Crystal record: AgPdNiGa (Pmmm)

This crystal was built from PtPdNiGa (Pmmm) by replacing Pt by Ag.

We optimised the atoms and lattice with plane-wave r2SCAN in VASP, keeping the symmetry. We then ran the hybrid HSE06 (our DFT code) and the hybrid HSE12s (our DFT code) on the result. For comparison we relaxed it with PBEsol (VASP).

Computing times, on virtual CPUs of a shared AMD EPYC server
Method | k-points | One run
r2SCAN (VASP) | 10×9×9 | not given
PBEsol (VASP) | 10×9×9 | not given
r2SCAN (our DFT code) | 10×9×9 | 24 s on 1 CPU
HSE06 (our DFT code) | 8×7×7 | 50 s on 2 CPUs
HSE12s (our DFT code) | 8×7×7 | 50 s on 2 CPUs
One run is the wall time to compute the 4-atom cell from scratch, at fixed geometry with those k-points, plus any analysis of its bands, orbitals and charges, which differs between methods.

The properties listed below are for a state with no moment on Ni. Optical values are for the mean permittivity over polarisations, from direct transitions, broadened by 0.1 eV or more, and lack excitons, local fields and phonons. They have a k-mesh of their own (22×20×20), which can leave them a few per cent off. Free electrons have Gaussian fillings of 0.2 eV here, and an assumed damping of 0.1 eV. In tests on known metals, the reflectance of orange or red light was typically 5 points off, but up to 30 in coloured ones such as copper and gold. In tests on known crystals, the index and extinction at 193 nm were typically 0.1 off, and at times 0.6. The Fermi velocity is from interpolated bands, which at times puts it 10 to 20% too low. HSE06 tends to make a metal's bands too wide and its moments too large, so a GGA is often nearer to measurement. HSE12s tends to make a metal's bands too wide and its moments too large, so a GGA is often nearer to measurement. HSE12s is a refit of the screened hybrid HSE06, with more exact exchange of half the range. The density of states is a broadened average over interpolated bands, and can be 20% or more from the value at the Fermi level itself.

The crystal is orthorhombic (Pmmm). Its primitive cell in extended XYZ format, in Å:
4
Lattice="3.8756 0 0 0 3.6302 0 0 0 4.0061" pbc="T T T"
Ni 0 0 0
Ga 0 1.815 2.003
Pd 1.938 0 2.003
Ag 1.938 1.815 0

Formation energy (eV/atom): r2SCAN gives −0.201, PBEsol gives −0.255
Volume per atom (Å³): r2SCAN gives 14.09, PBEsol gives 13.80
Reflectance at 589 nm (%): r2SCAN gives 61.9, PBEsol gives 62.3
Refractive index at 589 nm: r2SCAN gives 2.73, PBEsol gives 2.71
Extinction coefficient at 193 nm: r2SCAN gives 1.63, PBEsol gives 1.70
Bulk modulus (GPa): PBEsol gives 167
Density of states at E_F (states/eV per atom): r2SCAN gives 0.27, HSE06 gives 0.17, PBEsol gives 0.29, HSE12s gives 0.16
Shear modulus (GPa): PBEsol gives 63
Debye temperature from elasticity (K): PBEsol gives 345
Highest phonon at Γ (cm⁻¹): PBEsol gives 235
Mean Fermi velocity (10⁵ m/s): r2SCAN gives 3.9, HSE06 gives 5.8, PBEsol gives 3.7, HSE12s gives 6.2

It has no band gap in r2SCAN. It has none in HSE06 or HSE12s either. With 13×12×12 k-points in place of 10×9×9, r2SCAN gives a mean Fermi velocity of 4.3 × 10⁵ m/s.

At 0 K, PBEsol finds no imaginary vibration at the zone centre.